Tm5Ni2Bi (I4/mcm)

The starting structure is Materials Project mp-1208016.

VASP relaxed the atoms and the lattice in PBE, with PBE PAW potentials (Ni_pv, Tm_3, Bi), a 520 eV cutoff, Gaussian smearing of 0.1 eV and 5×5×5 k-points along the computed cell's own vectors. The spins are collinear and spin–orbit coupling is left out, so no moment has an orbital part. An atom's moment is the part within a sphere round it, so the atoms' moments needn't add up to the cell's.

Computing times, on virtual CPUs of a shared server
Method | k-points | Work | Runs | Total CPU time
PBE (VASP) | 5×5×5 | 1 cell of 16 atoms, relaxed | 5 | 5.7 h
A total includes any relaxation, mostly from another method's geometry, and further runs for band edges, spin states, other properties or references, whose cells and meshes can differ.

The 4f electrons of Tm are frozen in the core, as in Tm³⁺, so no computed moment includes theirs. By Hund's rules the free ion has 7 μB, from spin and orbit together, and a crystal's field can lower that. The PBE formation energy is against the pure elements, each relaxed by the same method, and has no fitted corrections. In a test on known compounds, such values lay typically 0.05 eV per atom from measured enthalpies, and over 0.18 in one case of ten. It doesn't show whether the crystal is stable against other compounds.

The crystal is tetragonal (I4/mcm). Its 16-atom cell in JSON:
{"lattice_angstrom": [[-3.7801, 3.7801, 6.7306], [3.7801, -3.7801, 6.7306], [3.7801, 3.7801, -6.7306]], "species": ["Ni", "Ni", "Ni", "Ni", "Tm", "Tm", "Tm", "Tm", "Tm", "Tm", "Tm", "Tm", "Tm", "Tm", "Bi", "Bi"], "fractional": [[0.1323, 0.6323, 0.7647], [0.8677, 0.3677, 0.2353], [0.6323, 0.8677, 0.5], [0.3677, 0.1323, 0.5], [0.0, 0.0, 0.0], [0.5, 0.5, 0.0], [0.7893, 0.2893, 0.8124], [0.2107, 0.7107, 0.1876], [0.4769, 0.9769, 0.1876], [0.2893, 0.4769, 0.5], [0.0231, 0.2107, 0.5], [0.5231, 0.0231, 0.8124], [0.7107, 0.5231, 0.5], [0.9769, 0.7893, 0.5], [0.25, 0.25, 0.0], [0.75, 0.75, 0.0]]}

Spin moments in μB, without the 4f electrons of Tm, in the same order of atoms:
PBE: 0.00 0.00 0.00 0.00 0.00 0.00 0.00 0.00 0.00 0.00 0.00 0.00 0.00 0.00 0.00 0.00

Net spin moment of the 16-atom cell, without the 4f electrons of Tm: PBE gives 0.00 μB
Formation energy: PBE gives −0.474 eV/atom
Volume: PBE gives 24.04 Å³ per atom

In PBE the state given has no atom with a moment of 0.1 μB or more, and no gap or one of under 0.1 eV. Its spins started with sizes of 1.5 μB on Ni. The crystal was first relaxed from a start with parallel spins, and two other patterns of signs were then tried at that geometry. Both ended with much the same moments as the first. An order that wasn't tried may lie lower. The relaxation kept the symmetry of the atoms and their starting spins. Any distortions of under 0.02 Å were then averaged out.